Relaxed structures: Fe3Pt

In Fe3Pt, every Pt atom was replaced by Ni or Pd. Each began in the structure of Fe3Pt, and the atoms and the lattice relaxed within its symmetry.

Fe3Pt (Immm), spin-polarized, relaxed in revTPSS (VASP):
{"group": "Immm", "cell": {"a": 2.881, "b": 4.19, "c": 8.293}, "sites": [["Fe", "2a", 0, 0, 0], ["Fe", "4j", 0, 0.5, 0.2605], ["Pt", "2c", 0, 0, 0.5]]}

Fe3Ni (Immm), spin-polarized, relaxed in PBEsol (VASP):
{"group": "Immm", "cell": {"a": 2.884, "b": 3.921, "c": 7.825}, "sites": [["Fe", "2a", 0, 0, 0], ["Fe", "4j", 0, 0.5, 0.2535], ["Ni", "2c", 0, 0, 0.5]]}

Fe3Ni (Immm), spin-polarized, relaxed in revTPSS (VASP):
{"group": "Immm", "cell": {"a": 2.866, "b": 3.954, "c": 7.891}, "sites": [["Fe", "2a", 0, 0, 0], ["Fe", "4j", 0, 0.5, 0.2524], ["Ni", "2c", 0, 0, 0.5]]}

Fe3Pd (Immm), spin-polarized, relaxed in revTPSS (VASP):
{"group": "Immm", "cell": {"a": 2.948, "b": 4.123, "c": 8.186}, "sites": [["Fe", "2a", 0, 0, 0], ["Fe", "4j", 0, 0.5, 0.2598], ["Pd", "2c", 0, 0, 0.5]]}

Fe3Ni (Immm), held on the lattice of Fe3Pt, spin-polarized, relaxed in PBEsol (VASP):
{"group": "Immm", "cell": {"a": 2.873, "b": 4.186, "c": 8.257}, "sites": [["Fe", "2a", 0, 0, 0], ["Fe", "4j", 0, 0.5, 0.2527], ["Ni", "2c", 0, 0, 0.5]]}

Fe3Ni (Immm), held on the lattice of Fe3Pt, spin-polarized, relaxed in revTPSS (VASP):
{"group": "Immm", "cell": {"a": 2.882, "b": 4.19, "c": 8.292}, "sites": [["Fe", "2a", 0, 0, 0], ["Fe", "4j", 0, 0.5, 0.2518], ["Ni", "2c", 0, 0, 0.5]]}
